Relaxed structures: Ge2Si3C3Sn2

In Ge2Si3C3Sn2, every Ge atom was replaced by Zr, Ta or Pb. Each began in the structure of Ge2Si3C3Sn2, and the atoms and the lattice relaxed within its symmetry.

Ge2Si3C3Sn2 (R3m), unstable to distortion according to a learned potential, relaxed in rev-vdW-DF2 (VASP):
{"group": "R3m", "cell": {"a": 3.293, "c": 53.412}, "sites": [["C", "3a", 0, 0, 0.3759], ["C", "3a", 0, 0, 0.6173], ["C", "3a", 0, 0, 0.9965], ["Ge", "3a", 0, 0, 0.2179], ["Ge", "3a", 0, 0, 0.8126], ["Si", "3a", 0, 0, 0.0325], ["Si", "3a", 0, 0, 0.6524], ["Si", "3a", 0, 0, 0.8585], ["Sn", "3a", 0, 0, 0.2677], ["Sn", "3a", 0, 0, 0.4186]]}

Zr2Si3C3Sn2 (R3m), unstable to distortion according to a learned potential, relaxed in rev-vdW-DF2 (VASP):
{"group": "R3m", "cell": {"a": 3.197, "c": 55.538}, "sites": [["C", "3a", 0, 0, 0.0021], ["C", "3a", 0, 0, 0.38], ["C", "3a", 0, 0, 0.6243], ["Si", "3a", 0, 0, 0.0361], ["Si", "3a", 0, 0, 0.6574], ["Si", "3a", 0, 0, 0.8443], ["Sn", "3a", 0, 0, 0.2717], ["Sn", "3a", 0, 0, 0.4199], ["Zr", "3a", 0, 0, 0.2177], ["Zr", "3a", 0, 0, 0.7965]]}

Pb2Si3C3Sn2 (R3m), unstable to distortion according to a learned potential, relaxed in rev-vdW-DF2 (VASP):
{"group": "R3m", "cell": {"a": 3.247, "c": 60.022}, "sites": [["C", "3a", 0, 0, 0.3739], ["C", "3a", 0, 0, 0.6252], ["C", "3a", 0, 0, 0.9997], ["Pb", "3a", 0, 0, 0.2005], ["Pb", "3a", 0, 0, 0.7758], ["Si", "3a", 0, 0, 0.1526], ["Si", "3a", 0, 0, 0.3431], ["Si", "3a", 0, 0, 0.9679], ["Sn", "3a", 0, 0, 0.5875], ["Sn", "3a", 0, 0, 0.7239]]}

Ta2Si3C3Sn2 (R3m), held on the lattice of Ge2Si3C3Sn2, relaxed in rev-vdW-DF2 (VASP):
{"group": "R3m", "cell": {"a": 3.293, "c": 53.408}, "sites": [["C", "3a", 0, 0, 0.3782], ["C", "3a", 0, 0, 0.6189], ["C", "3a", 0, 0, 0.9985], ["Si", "3a", 0, 0, 0.1543], ["Si", "3a", 0, 0, 0.3437], ["Si", "3a", 0, 0, 0.9632], ["Sn", "3a", 0, 0, 0.5772], ["Sn", "3a", 0, 0, 0.7303], ["Ta", "3a", 0, 0, 0.2017], ["Ta", "3a", 0, 0, 0.7841]]}
